Relaxed structures: Pb3CdSe3Te

One point defect at a time was put into Pb3CdSe3Te: Te-on-Se antisite (site 1 of 3); Pb-on-Te antisite. The perfect cell has 32 atoms. Its lattice was held, and the atoms relaxed.

Pb3CdSe3Te (R3m), relaxed in r2SCAN (VASP):
{"group": "R3m", "cell": {"a": 4.345, "c": 42.551}, "sites": [["Cd", "3a", 0, 0, 0.0012], ["Pb", "3a", 0, 0, 0.2571], ["Pb", "3a", 0, 0, 0.4959], ["Pb", "3a", 0, 0, 0.7455], ["Se", "3a", 0, 0, 0.1209], ["Se", "3a", 0, 0, 0.3697], ["Se", "3a", 0, 0, 0.633], ["Te", "3a", 0, 0, 0.8767]]}

Pb3CdSe3Te (R3m), relaxed in PBEsol (VASP):
{"group": "R3m", "cell": {"a": 4.296, "c": 41.915}, "sites": [["Cd", "3a", 0, 0, 0.9987], ["Pb", "3a", 0, 0, 0.2546], ["Pb", "3a", 0, 0, 0.5041], ["Pb", "3a", 0, 0, 0.7427], ["Se", "3a", 0, 0, 0.3668], ["Se", "3a", 0, 0, 0.6305], ["Se", "3a", 0, 0, 0.8791], ["Te", "3a", 0, 0, 0.1233]]}

Pb3CdSe3Te (R3m), relaxed in BLYP (SIESTA):
{"group": "R3m", "cell": {"a": 4.491, "c": 43.99}, "sites": [["Cd", "3a", 0, 0, 0.999], ["Pb", "3a", 0, 0, 0.2545], ["Pb", "3a", 0, 0, 0.5039], ["Pb", "3a", 0, 0, 0.7432], ["Se", "3a", 0, 0, 0.367], ["Se", "3a", 0, 0, 0.6303], ["Se", "3a", 0, 0, 0.8788], ["Te", "3a", 0, 0, 0.1233]]}

A neutral Te-on-Se antisite (site 1 of 3) in Pb3CdSe3Te (R3m), 32-atom cell, relaxed in r2SCAN (VASP):
{"group": "R3m", "cell": {"a": 8.689, "c": 42.551}, "sites": [["Cd", "3a", 0, 0, 0.9989], ["Cd", "9b", 0.1733, 0.3466, 0.3316], ["Pb", "3a", 0, 0, 0.2548], ["Pb", "3a", 0, 0, 0.5043], ["Pb", "3a", 0, 0, 0.743], ["Pb", "9b", 0.0066, 0.5033, 0.7445], ["Pb", "9b", 0.1668, 0.3336, 0.838], ["Pb", "9b", 0.1691, 0.3383, 0.5875], ["Se", "3a", 0, 0, 0.6299], ["Se", "3a", 0, 0, 0.8791], ["Se", "9b", 0.001, 0.5005, 0.8786], ["Se", "9b", 0.0042, 0.5021, 0.629], ["Se", "9b", 0.1677, 0.3354, 0.7005], ["Te", "3a", 0, 0, 0.1251], ["Te", "3a", 0, 0, 0.3658], ["Te", "9b", 0.167, 0.334, 0.4567]]}

A neutral Te-on-Se antisite (site 1 of 3) in Pb3CdSe3Te (R3m), 32-atom cell, relaxed in PBEsol (VASP):
{"group": "R3m", "cell": {"a": 8.592, "c": 41.915}, "sites": [["Cd", "3a", 0, 0, 0.5013], ["Cd", "9b", 0.0116, 0.5058, 0.5021], ["Pb", "3a", 0, 0, 0.2453], ["Pb", "3a", 0, 0, 0.7574], ["Pb", "3a", 0, 0, 0.9958], ["Pb", "9b", 0.0039, 0.502, 0.2458], ["Pb", "9b", 0.1669, 0.3339, 0.3287], ["Pb", "9b", 0.1704, 0.3409, 0.0891], ["Se", "3a", 0, 0, 0.6208], ["Se", "3a", 0, 0, 0.8701], ["Se", "9b", 0.0017, 0.5009, 0.133], ["Se", "9b", 0.1669, 0.3338, 0.9544], ["Se", "9b", 0.1683, 0.3365, 0.2038], ["Te", "3a", 0, 0, 0.134], ["Te", "3a", 0, 0, 0.3747], ["Te", "9b", 0.0008, 0.5004, 0.3765]]}

A neutral Te-on-Se antisite (site 1 of 3) in Pb3CdSe3Te (R3m), 32-atom cell, relaxed in BLYP (SIESTA):
{"group": "R3m", "cell": {"a": 8.982, "c": 43.99}, "sites": [["Cd", "3a", 0, 0, 0.4992], ["Cd", "9b", 0.0221, 0.5111, 0.4987], ["Pb", "3a", 0, 0, 0.2433], ["Pb", "3a", 0, 0, 0.7543], ["Pb", "3a", 0, 0, 0.9941], ["Pb", "9b", 0.0031, 0.5016, 0.995], ["Pb", "9b", 0.0084, 0.5042, 0.2449], ["Pb", "9b", 0.1675, 0.3351, 0.0876], ["Se", "3a", 0, 0, 0.6225], ["Se", "3a", 0, 0, 0.8695], ["Se", "9b", 0.0048, 0.5024, 0.1338], ["Se", "9b", 0.1683, 0.3366, 0.9568], ["Se", "9b", 0.1713, 0.3426, 0.2064], ["Te", "3a", 0, 0, 0.1372], ["Te", "3a", 0, 0, 0.377], ["Te", "9b", 0.1669, 0.3338, 0.711]]}

A neutral Pb-on-Te antisite in Pb3CdSe3Te (R3m), 32-atom cell, spin-polarized, relaxed in r2SCAN (VASP):
{"group": "R3m", "cell": {"a": 8.689, "c": 42.551}, "sites": [["Cd", "3a", 0, 0, 0.499], ["Cd", "9b", 0.1671, 0.3342, 0.8319], ["Pb", "3a", 0, 0, 0.0033], ["Pb", "3a", 0, 0, 0.2435], ["Pb", "3a", 0, 0, 0.6229], ["Pb", "3a", 0, 0, 0.7549], ["Pb", "9b", 0.0025, 0.5012, 0.2418], ["Pb", "9b", 0.1672, 0.3345, 0.0881], ["Pb", "9b", 0.169, 0.3381, 0.3388], ["Se", "3a", 0, 0, 0.13], ["Se", "3a", 0, 0, 0.3793], ["Se", "3a", 0, 0, 0.8662], ["Se", "9b", 0.0006, 0.5003, 0.1302], ["Se", "9b", 0.0008, 0.5004, 0.8667], ["Se", "9b", 0.1672, 0.3344, 0.7129], ["Te", "9b", 0.0001, 0.5001, 0.6232]]}

A neutral Pb-on-Te antisite in Pb3CdSe3Te (R3m), 32-atom cell, spin-polarized, relaxed in PBEsol (VASP):
{"group": "R3m", "cell": {"a": 8.592, "c": 41.915}, "sites": [["Cd", "3a", 0, 0, 0.0011], ["Cd", "9b", 0.001, 0.5005, 0.0016], ["Pb", "3a", 0, 0, 0.2571], ["Pb", "3a", 0, 0, 0.4964], ["Pb", "3a", 0, 0, 0.7452], ["Pb", "3a", 0, 0, 0.8773], ["Pb", "9b", 0.0019, 0.5009, 0.7451], ["Pb", "9b", 0.0047, 0.5024, 0.4945], ["Pb", "9b", 0.1677, 0.3354, 0.5915], ["Se", "3a", 0, 0, 0.1209], ["Se", "3a", 0, 0, 0.37], ["Se", "3a", 0, 0, 0.6336], ["Se", "9b", 0, 0.5, 0.3694], ["Se", "9b", 0.0021, 0.501, 0.1202], ["Se", "9b", 0.1673, 0.3347, 0.9669], ["Te", "9b", 0.1669, 0.3337, 0.2102]]}
